Relaxed structures: Sn4S5Se3

Biaxial strain was applied to Sn4S5Se3 in the (0001) plane. Positive strain is tensile. The atoms and the rest of the lattice relaxed, so that the only stress is the imposed one.

Sn4S5Se3 (P3m1), -1.5% biaxial strain in the (0001) plane, relaxed in PBE+D3(BJ) (GPAW):
{"group": "P3m1", "cell": {"a": 3.669, "c": 23.876}, "sites": [["S", "1a", 0, 0, 0.6292], ["S", "1b", "1/3", "2/3", 0.8723], ["S", "1c", "2/3", "1/3", 0.2495], ["S", "1c", "2/3", "1/3", 0.7529], ["S", "1c", "2/3", "1/3", 0.996], ["Se", "1a", 0, 0, 0.1187], ["Se", "1b", "1/3", "2/3", 0.3709], ["Se", "1c", "2/3", "1/3", 0.5086], ["Sn", "1a", 0, 0, 0.4397], ["Sn", "1a", 0, 0, 0.934], ["Sn", "1b", "1/3", "2/3", 0.1872], ["Sn", "1b", "1/3", "2/3", 0.691]]}

Sn4S5Se3 (P3m1), -1.5% biaxial strain in the (0001) plane, relaxed in LDA (CP2K):
{"group": "P3m1", "cell": {"a": 3.64, "c": 23.429}, "sites": [["S", "1a", 0, 0, 0.6296], ["S", "1b", "1/3", "2/3", 0.8706], ["S", "1c", "2/3", "1/3", 0.2497], ["S", "1c", "2/3", "1/3", 0.7545], ["S", "1c", "2/3", "1/3", 0.9953], ["Se", "1a", 0, 0, 0.1181], ["Se", "1b", "1/3", "2/3", 0.3712], ["Se", "1c", "2/3", "1/3", 0.5094], ["Sn", "1a", 0, 0, 0.4402], ["Sn", "1a", 0, 0, 0.9327], ["Sn", "1b", "1/3", "2/3", 0.1867], ["Sn", "1b", "1/3", "2/3", 0.692]]}

Sn4S5Se3 (P3m1), -3% biaxial strain in the (0001) plane, relaxed in PBE+D3(BJ) (GPAW):
{"group": "P3m1", "cell": {"a": 3.613, "c": 24.134}, "sites": [["S", "1a", 0, 0, 0.6291], ["S", "1b", "1/3", "2/3", 0.8724], ["S", "1c", "2/3", "1/3", 0.2495], ["S", "1c", "2/3", "1/3", 0.7531], ["S", "1c", "2/3", "1/3", 0.9964], ["Se", "1a", 0, 0, 0.1185], ["Se", "1b", "1/3", "2/3", 0.3706], ["Se", "1c", "2/3", "1/3", 0.5084], ["Sn", "1a", 0, 0, 0.4394], ["Sn", "1a", 0, 0, 0.9343], ["Sn", "1b", "1/3", "2/3", 0.1871], ["Sn", "1b", "1/3", "2/3", 0.6911]]}

Sn4S5Se3 (P3m1), -3% biaxial strain in the (0001) plane, relaxed in LDA (CP2K):
{"group": "P3m1", "cell": {"a": 3.585, "c": 23.731}, "sites": [["S", "1a", 0, 0, 0.6297], ["S", "1b", "1/3", "2/3", 0.8709], ["S", "1c", "2/3", "1/3", 0.2495], ["S", "1c", "2/3", "1/3", 0.7545], ["S", "1c", "2/3", "1/3", 0.9956], ["Se", "1a", 0, 0, 0.1182], ["Se", "1b", "1/3", "2/3", 0.371], ["Se", "1c", "2/3", "1/3", 0.509], ["Sn", "1a", 0, 0, 0.4399], ["Sn", "1a", 0, 0, 0.933], ["Sn", "1b", "1/3", "2/3", 0.1866], ["Sn", "1b", "1/3", "2/3", 0.6921]]}

Sn4S5Se3 (P3m1), -4.5% biaxial strain in the (0001) plane, relaxed in PBE+D3(BJ) (GPAW):
{"group": "P3m1", "cell": {"a": 3.558, "c": 24.362}, "sites": [["S", "1a", 0, 0, 0.6289], ["S", "1b", "1/3", "2/3", 0.8724], ["S", "1c", "2/3", "1/3", 0.2497], ["S", "1c", "2/3", "1/3", 0.7534], ["S", "1c", "2/3", "1/3", 0.9968], ["Se", "1a", 0, 0, 0.1183], ["Se", "1b", "1/3", "2/3", 0.3701], ["Se", "1c", "2/3", "1/3", 0.5085], ["Sn", "1a", 0, 0, 0.4392], ["Sn", "1a", 0, 0, 0.9345], ["Sn", "1b", "1/3", "2/3", 0.187], ["Sn", "1b", "1/3", "2/3", 0.6912]]}

Sn4S5Se3 (P3m1), -4.5% biaxial strain in the (0001) plane, relaxed in LDA (CP2K):
{"group": "P3m1", "cell": {"a": 3.529, "c": 23.997}, "sites": [["S", "1a", 0, 0, 0.6296], ["S", "1b", "1/3", "2/3", 0.8711], ["S", "1c", "2/3", "1/3", 0.2495], ["S", "1c", "2/3", "1/3", 0.7545], ["S", "1c", "2/3", "1/3", 0.9958], ["Se", "1a", 0, 0, 0.1182], ["Se", "1b", "1/3", "2/3", 0.3706], ["Se", "1c", "2/3", "1/3", 0.509], ["Sn", "1a", 0, 0, 0.4397], ["Sn", "1a", 0, 0, 0.9333], ["Sn", "1b", "1/3", "2/3", 0.1866], ["Sn", "1b", "1/3", "2/3", 0.6921]]}

Sn4S5Se3 (P3m1), -4.5% biaxial strain in the (0001) plane, other dimensions held, relaxed in PBE+D3(BJ) (GPAW):
{"group": "P3m1", "cell": {"a": 3.558, "c": 23.598}, "sites": [["S", "1a", 0, 0, 0.6273], ["S", "1b", "1/3", "2/3", 0.8703], ["S", "1c", "2/3", "1/3", 0.2514], ["S", "1c", "2/3", "1/3", 0.7554], ["S", "1c", "2/3", "1/3", 0.9983], ["Se", "1a", 0, 0, 0.1163], ["Se", "1b", "1/3", "2/3", 0.3683], ["Se", "1c", "2/3", "1/3", 0.5108], ["Sn", "1a", 0, 0, 0.4395], ["Sn", "1a", 0, 0, 0.9341], ["Sn", "1b", "1/3", "2/3", 0.1869], ["Sn", "1b", "1/3", "2/3", 0.6914]]}

Sn4S5Se3 (P3m1), -4.5% biaxial strain in the (0001) plane, other dimensions held, relaxed in LDA (CP2K):
{"group": "P3m1", "cell": {"a": 3.529, "c": 23.089}, "sites": [["S", "1a", 0, 0, 0.6273], ["S", "1b", "1/3", "2/3", 0.8689], ["S", "1c", "2/3", "1/3", 0.2518], ["S", "1c", "2/3", "1/3", 0.7566], ["S", "1c", "2/3", "1/3", 0.9981], ["Se", "1a", 0, 0, 0.1157], ["Se", "1b", "1/3", "2/3", 0.3684], ["Se", "1c", "2/3", "1/3", 0.5118], ["Sn", "1a", 0, 0, 0.44], ["Sn", "1a", 0, 0, 0.9332], ["Sn", "1b", "1/3", "2/3", 0.1865], ["Sn", "1b", "1/3", "2/3", 0.692]]}
